Relaxed structures: LaY4N5

Films of LaY4N5 with (11-20) faces were cut to different thicknesses. Each has the bulk's composition, and bare surfaces. Indices refer to the conventional cell of the ordered crystal (R-3m). On the cubic axes of the simpler crystal in which Y and La aren't told apart, (11-20) is of the type {110}. The in-plane lattice was held at the bulk's, and all atoms relaxed.

The (11-20) surface of LaY4N5 (R-3m), 3.5 Å film, relaxed in PBE:
20
Lattice="14.5856 0 0 -0.8495 6.0373 0 0 0 14.76" pbc="T T F"
La 7.293 0 6.426
Y 1.277 1.232 6.694
Y 9.902 2.368 6.693
Y 3.834 3.669 6.693
Y 12.459 4.805 6.694
N 11.615 0.553 6.811
N -0.425 3.019 6.827
N 2.121 5.485 6.811
N 5.518 1.962 6.888
N 8.218 4.075 6.888
N 0 0 7.933
N 8.643 1.056 7.872
N 2.546 2.466 7.949
N 11.19 3.571 7.949
N 5.093 4.981 7.872
Y 4.259 0.651 8.067
Y 12.883 1.786 8.066
Y 0.853 4.251 8.066
Y 9.477 5.387 8.067
La 6.868 3.019 8.334

The (11-20) surface of LaY4N5 (R-3m), 5.3 Å film, relaxed in PBE:
30
Lattice="14.5856 0 0 -0.8495 6.0373 0 0 0 16.52" pbc="T T F"
La 7.293 0 6.473
Y 1.268 1.242 6.629
N 5.258 2.146 6.621
Y 10.029 2.283 6.63
Y 3.707 3.754 6.63
N 8.478 3.891 6.621
Y 12.468 4.795 6.629
N 11.682 0.455 6.697
N -0.425 3.019 6.668
N 2.054 5.583 6.697
N 0 0 8.26
Y 4.18 0.761 8.26
N 8.604 0.964 8.26
Y 12.929 1.765 8.26
N 2.476 2.508 8.26
La 6.868 3.019 8.26
N 11.26 3.53 8.26
Y 0.807 4.273 8.26
N 5.132 5.073 8.26
Y 9.556 5.276 8.26
N 11.682 0.455 9.823
N 2.054 5.583 9.823
Y 1.268 1.242 9.891
N 5.258 2.146 9.899
Y 10.029 2.283 9.89
N -0.425 3.019 9.852
Y 3.707 3.754 9.89
N 8.478 3.891 9.899
Y 12.468 4.795 9.891
La 7.293 0 10.047

The (11-20) surface of LaY4N5 (R-3m), 7.0 Å film, relaxed in PBE:
40
Lattice="14.5856 0 0 -0.8495 6.0373 0 0 0 18.28" pbc="T T F"
La 7.293 0 6.318
Y 9.95 2.44 6.625
Y 3.786 3.597 6.625
Y 1.255 1.212 6.678
N 5.413 1.932 6.717
N 8.323 4.106 6.717
Y 12.481 4.825 6.678
N 11.68 0.544 6.753
N -0.425 3.019 6.781
N 2.056 5.493 6.753
N 8.634 1.118 7.848
N 5.102 4.92 7.848
N 0 0 8.088
Y 4.223 0.585 8.079
N 2.536 2.427 8.088
N 11.2 3.611 8.088
Y 9.513 5.453 8.079
Y 12.89 1.807 8.154
La 6.868 3.019 8.17
Y 0.846 4.231 8.154
La 7.293 0 10.11
Y 1.271 1.212 10.126
Y 12.466 4.825 10.126
N 11.625 0.592 10.192
Y 9.938 2.434 10.201
N -0.425 3.019 10.192
Y 3.798 3.603 10.201
N 2.111 5.445 10.192
N 5.527 1.901 10.432
N 8.21 4.136 10.432
N 0 0 11.499
N 2.481 2.475 11.527
N 11.256 3.563 11.527
N 8.748 1.087 11.563
Y 12.906 1.807 11.602
Y 0.831 4.231 11.602
N 4.988 4.95 11.563
Y 4.211 0.578 11.655
Y 9.526 5.459 11.655
La 6.868 3.019 11.962
